Computed properties of V4GeSiN2 (P-6m2)

The starting structure is a calculated one from the Open Quantum Materials Database.

Structure relaxed by r2SCAN in our DFT code. Relaxed separately: PBEsol (our DFT code).

Computing times, on virtual CPUs of a shared AMD EPYC server
Method | k-points | One run
r2SCAN (our DFT code) | 16×16×3 | 46 s on 1 CPU
PBEsol (our DFT code) | 16×16×3 | 26 s on 1 CPU
SCAN (GPAW) | 16×16×3 | not given
HSE06 (our DFT code) | 13×13×3 | 44 s on 6 CPUs
HISS+SOC (our DFT code) | 13×13×3 | 2.9 min on 16 CPUs
PBEsol+DMFT (w2dynamics) | 20×20×4 | not given
One run is the wall time to compute the 8-atom cell from scratch, at fixed geometry with those k-points, plus any analysis of its bands, orbitals and charges, which differs between methods. DMFT's k-points and times are for primitive cells, which can have fewer atoms, and one run covers its bands and all the iterations of its loop.

The resistivity is only the part that phonons cause in a perfect, ordered crystal, by the Boltzmann equation with harmonic phonons and no thermal expansion. In tests, half of 74 compounds measured 1.1 to 2 times r2SCAN's value, or 1.2 to 2.1 times PBEsol's, in part from their defects. A quarter measured more, carbides often several times as much, and a few about a third less than was computed. With a mean free path under about 3 nm a real metal's resistivity begins to saturate. That is left out, and may be why PBEsol puts titanium's and vanadium's about 25% high. Vanadium's is 60% high in r2SCAN, which makes its coupling too strong. The mean over directions is the inverse of the mean conductivity, and is near a polycrystal's value.

Hexagonal, P-6m2 (No. 187), with a = 2.953 Å, c = 11.977 Å
N 2h (1/3, 2/3, 0.2530)
Si 1b (0, 0, 1/2)
V 2i (2/3, 1/3, 0.3429), 2g (0, 0, 0.1666)
Ge 1e (2/3, 1/3, 0)

Formation energy (eV/atom): r2SCAN gives −0.809, PBEsol gives −0.893
Volume per atom (Å³): r2SCAN gives 11.31, PBEsol gives 11.13
Resistivity from phonons at 300 K (mean over directions), in μΩ cm: r2SCAN gives 55.3, PBEsol gives 38.7
Bulk modulus (GPa): PBEsol gives 215

It has no band gap in r2SCAN, and the states at the Fermi level are mainly V d. It has none in HSE06 or HISS+SOC either. Dynamical mean-field theory (PBEsol+DMFT in w2dynamics; U = 5.8 eV and J = 0.64 eV on V d; a static U of 6 eV on N p) describes the paramagnet at 600 K. Such results depend on U and J, and some true Mott insulators stay metals. The paramagnet is a Fermi liquid. It has a mass enhancement of 1.3 and no large unscreened d moment.

At 0 K, r2SCAN finds no imaginary vibration in a supercell of 400 atoms.